Computed properties of Zr3VC2N2 (P-6m2)

This crystal was derived from Zr3NbC2N2 (P-6m2; itself made from ZrN by substitution) by replacing Nb by V.

Method
The geometry is from r2SCAN (our DFT code, 500 eV cutoff) under symmetry constraints. Values from PBEsol (our DFT code), the machine-learned potential PET-OMAD-S and LDA (VASP) follow a separate relaxation.

Computing times, on virtual CPUs of a shared AMD EPYC server
Method | k-points | One run
r2SCAN (our DFT code) | 13×13×3 | 36 s on 1 CPU
PBEsol (our DFT code) | 13×13×3 | 21 s on 1 CPU
LDA (VASP) | 13×13×3 | not given
r2SCAN-L (VASP) | 13×13×3 | not given
HSE06 (our DFT code) | 11×11×3 | 46 s on 4 CPUs
PET-OMAD-S | n/a | under 1 s on 1 CPU
PBEsol+DMFT (w2dynamics) | 18×18×6 | not given
One run is the wall time to compute the 8-atom cell from scratch, at fixed geometry with those k-points, plus any analysis of its bands, orbitals and charges, which differs between methods. DMFT's k-points and times are for primitive cells, which can have fewer atoms, and one run covers its bands and all the iterations of its loop.

A machine-learned potential finds that this structure, once disturbed, distorts and gains at least 20 meV per atom. The formation energy's elemental references include diamond-cubic C. The density of states is a broadened average over interpolated bands, and can be 20% or more from the value at the Fermi level itself.

Properties
Property | r2SCAN | PBEsol | PET-OMAD-S | LDA
Formation energy (eV/atom) | −1.255 | −1.222 | −1.254 | −1.344
Volume per atom (Å³) | 11.44 | 11.18 | 11.15 | 11.01
Bulk modulus (GPa) | n/a | 266 | 242 | n/a
Density of states at E_F (states/eV per atom) | 0.37 | 0.37 | n/a | 0.37
Shear modulus (GPa) | n/a | 149 | 143 | n/a
Debye temperature from elasticity (K) | n/a | 684 | 667 | n/a
Highest phonon at Γ (cm⁻¹) | n/a | 650 | 630 | n/a

It has no band gap in r2SCAN, and the states at the Fermi level are mainly Zr d and V d. It has none in HSE06 either. Dynamical mean-field theory (PBEsol+DMFT in w2dynamics; U = 5.8 eV and J = 0.64 eV on V d; a static U of 6 eV on N p) describes the paramagnet at 600 K. Such results depend on U and J, and some true Mott insulators stay metals. The paramagnet is a Fermi liquid. It has a mass enhancement of 1.1 and no large unscreened d moment.

Stability
At 0 K, PBEsol finds no imaginary vibration at the zone centre.

Structure
The crystal is hexagonal, P-6m2 (No. 187), with a = 3.159 Å, c = 10.590 Å. Its sites are C 2i (2/3, 1/3, 0.1016); N 2i (2/3, 1/3, 0.3709); Zr 2h (1/3, 2/3, 0.2344), 1b (0, 0, 1/2); V 1a (0, 0, 0).